Relaxed structures: ThWB4

In ThWB4, one W atom in 4 was replaced by Mn, Fe or Ta. All runs used one cell of 24 atoms, in which the atoms and the lattice relaxed.

Fe substituting for W in ThWB4 (Cmmm), 1 in 4, spin-polarized, relaxed in r2SCAN:
{"group": "Imm2", "cell": {"a": 7.511, "b": 9.627, "c": 7.487}, "sites": [["B", "4c", 0.2492, 0, 0.6319], ["B", "4c", 0.2498, 0, 0.3708], ["B", "8e", 0.2461, 0.3449, 0.2788], ["B", "8e", 0.2493, 0.0896, 0], ["B", "8e", 0.2499, 0.3442, 0.7207], ["Fe", "2a", 0, 0, 0.8242], ["Th", "4d", 0, 0.1966, 0.4998], ["Th", "4d", 0, 0.2986, 0.0004], ["W", "2a", 0, 0, 0.1677], ["W", "2b", 0, 0.5, 0.3318], ["W", "2b", 0, 0.5, 0.672]]}

Fe substituting for W in ThWB4 (Cmmm), 1 in 4, spin-polarized, relaxed in PBEsol:
{"group": "Imm2", "cell": {"a": 7.389, "b": 9.579, "c": 7.442}, "sites": [["B", "4c", 0.2466, 0, 0.6311], ["B", "4c", 0.2484, 0, 0.3728], ["B", "8e", 0.248, 0.0899, 0.9991], ["B", "8e", 0.2482, 0.3449, 0.2784], ["B", "8e", 0.2499, 0.3436, 0.7211], ["Fe", "2a", 0, 0, 0.8213], ["Th", "4d", 0, 0.1972, 0.5005], ["Th", "4d", 0, 0.2997, 0.0008], ["W", "2a", 0, 0, 0.1686], ["W", "2b", 0, 0.5, 0.331], ["W", "2b", 0, 0.5, 0.6744]]}
